Relaxed structures: CsK2As

In CsK2As, every K atom was replaced by Na or Rb. Each began in the structure of CsK2As, and the atoms and the lattice relaxed within its symmetry.

CsK2As (Fm-3m), relaxed in HSE06 (VASP):
{"group": "Fm-3m", "cell": {"a": 8.329}, "sites": [["As", "4b", 0, 0, 0.5], ["Cs", "4a", 0, 0, 0], ["K", "8c", 0.25, 0.25, 0.25]]}

CsK2As (Fm-3m), relaxed in PBEsol (Quantum ESPRESSO):
{"group": "Fm-3m", "cell": {"a": 8.168}, "sites": [["As", "4b", 0, 0, 0.5], ["Cs", "4a", 0, 0, 0], ["K", "8c", 0.25, 0.25, 0.25]]}

CsK2As (Fm-3m), relaxed in SCAN (GPAW):
{"group": "Fm-3m", "cell": {"a": 8.221}, "sites": [["As", "4b", 0, 0, 0.5], ["Cs", "4a", 0, 0, 0], ["K", "8c", 0.25, 0.25, 0.25]]}

CsK2As (Fm-3m), relaxed in SCAN+rVV10 (VASP):
{"group": "Fm-3m", "cell": {"a": 8.206}, "sites": [["As", "4b", 0, 0, 0.5], ["Cs", "4a", 0, 0, 0], ["K", "8c", 0.25, 0.25, 0.25]]}

CsK2As (Fm-3m), relaxed in PBEsol+D3 (SIESTA):
{"group": "Fm-3m", "cell": {"a": 8.137}, "sites": [["As", "4b", 0, 0, 0.5], ["Cs", "4a", 0, 0, 0], ["K", "8c", 0.25, 0.25, 0.25]]}

CsNa2As (Fm-3m), unstable to distortion according to a learned potential, relaxed in SCAN+rVV10 (VASP):
{"group": "Fm-3m", "cell": {"a": 7.64}, "sites": [["As", "4b", 0, 0, 0.5], ["Cs", "4a", 0, 0, 0], ["Na", "8c", 0.25, 0.25, 0.25]]}

CsNa2As (Fm-3m), unstable to distortion according to a learned potential, relaxed in PBEsol+D3 (SIESTA):
{"group": "Fm-3m", "cell": {"a": 7.641}, "sites": [["As", "4b", 0, 0, 0.5], ["Cs", "4a", 0, 0, 0], ["Na", "8c", 0.25, 0.25, 0.25]]}

CsRb2As (Fm-3m), relaxed in PBEsol (Quantum ESPRESSO):
{"group": "Fm-3m", "cell": {"a": 8.445}, "sites": [["As", "4b", 0, 0, 0.5], ["Cs", "4a", 0, 0, 0], ["Rb", "8c", 0.25, 0.25, 0.25]]}

CsRb2As (Fm-3m), relaxed in SCAN (GPAW):
{"group": "Fm-3m", "cell": {"a": 8.539}, "sites": [["As", "4b", 0, 0, 0.5], ["Cs", "4a", 0, 0, 0], ["Rb", "8c", 0.25, 0.25, 0.25]]}

CsRb2As (Fm-3m), relaxed in SCAN+rVV10 (VASP):
{"group": "Fm-3m", "cell": {"a": 8.477}, "sites": [["As", "4b", 0, 0, 0.5], ["Cs", "4a", 0, 0, 0], ["Rb", "8c", 0.25, 0.25, 0.25]]}

CsRb2As (Fm-3m), relaxed in PBEsol+D3 (SIESTA):
{"group": "Fm-3m", "cell": {"a": 8.362}, "sites": [["As", "4b", 0, 0, 0.5], ["Cs", "4a", 0, 0, 0], ["Rb", "8c", 0.25, 0.25, 0.25]]}

CsRb2As (Fm-3m), held on the lattice of CsK2As, relaxed in HSE06 (VASP):
{"group": "Fm-3m", "cell": {"a": 8.329}, "sites": [["As", "4b", 0, 0, 0.5], ["Cs", "4a", 0, 0, 0], ["Rb", "8c", 0.25, 0.25, 0.25]]}

CsRb2As (Fm-3m), held on the lattice of CsK2As, relaxed in PBEsol (Quantum ESPRESSO):
{"group": "Fm-3m", "cell": {"a": 8.169}, "sites": [["As", "4b", 0, 0, 0.5], ["Cs", "4a", 0, 0, 0], ["Rb", "8c", 0.25, 0.25, 0.25]]}

CsRb2As (Fm-3m), held on the lattice of CsK2As, relaxed in r2SCAN (VASP):
{"group": "Fm-3m", "cell": {"a": 8.277}, "sites": [["As", "4b", 0, 0, 0.5], ["Cs", "4a", 0, 0, 0], ["Rb", "8c", 0.25, 0.25, 0.25]]}

CsRb2As (Fm-3m), held on the lattice of CsK2As, relaxed in SCAN (GPAW):
{"group": "Fm-3m", "cell": {"a": 8.221}, "sites": [["As", "4b", 0, 0, 0.5], ["Cs", "4a", 0, 0, 0], ["Rb", "8c", 0.25, 0.25, 0.25]]}

CsRb2As (Fm-3m), held on the lattice of CsK2As, relaxed in SCAN+rVV10 (VASP):
{"group": "Fm-3m", "cell": {"a": 8.206}, "sites": [["As", "4b", 0, 0, 0.5], ["Cs", "4a", 0, 0, 0], ["Rb", "8c", 0.25, 0.25, 0.25]]}

CsRb2As (Fm-3m), held on the lattice of CsK2As, relaxed in PBEsol+D3 (SIESTA):
{"group": "Fm-3m", "cell": {"a": 8.137}, "sites": [["As", "4b", 0, 0, 0.5], ["Cs", "4a", 0, 0, 0], ["Rb", "8c", 0.25, 0.25, 0.25]]}
